Crystal record: Hf3PdSi3 (C2/m)

This crystal was derived from Zr3CoSi3 (C2/m) by replacing Co by Pd, then replacing Zr by Hf.

VASP relaxed the cell in r2SCAN, with PBE PAW potentials (Si, Pd, Hf_pv), a 450 eV cutoff, Gaussian smearing of 0.1 eV. A copy was also relaxed with the machine-learned potential MACE-MPA-0.

Computing times, on virtual CPUs of a shared Intel Xeon server
Method | k-points | One run
r2SCAN (VASP) | 9×9×3 | not given
r2SCAN (GPAW) | 9×9×3 | 18 min on 8 CPUs
MACE-MPA-0 | n/a | under 1 s on 1 CPU
One run is the wall time to compute the 14-atom cell from scratch, at fixed geometry with those k-points, plus any analysis of its bands, orbitals and charges, which differs between methods.

The density of states is a broadened average over interpolated bands, and can be 20% or more from the value at the Fermi level itself.

Property | Method and value
Formation energy (eV/atom) | r2SCAN gives −0.869, MACE-MPA-0 gives −0.852
Volume per atom (Å³) | r2SCAN gives 16.65, MACE-MPA-0 gives 16.85
Bulk modulus (GPa) | MACE-MPA-0 gives 160
Density of states within 0.4 eV of E_F (states/eV per atom) | r2SCAN gives 0.38

It has no band gap in r2SCAN, and the states at the Fermi level are mainly Hf d.

At 0 K, MACE-MPA-0 finds no imaginary vibration in a supercell of 56 atoms.

Monoclinic, C2/m (No. 12), with a = 10.039 Å, b = 3.866 Å, c = 12.784 Å, β = 110.0°
Si 4i (0.3787, 0, 0.4542), 4i (0.6136, 0, 0.0749), 4i (0.5253, 0, 0.2283)
Pd 4i (0.2650, 0, 0.5995)
Hf 4i (0.0120, 0, 0.3707), 4i (0.8894, 0, 0.0774), 4i (0.2447, 0, 0.2225)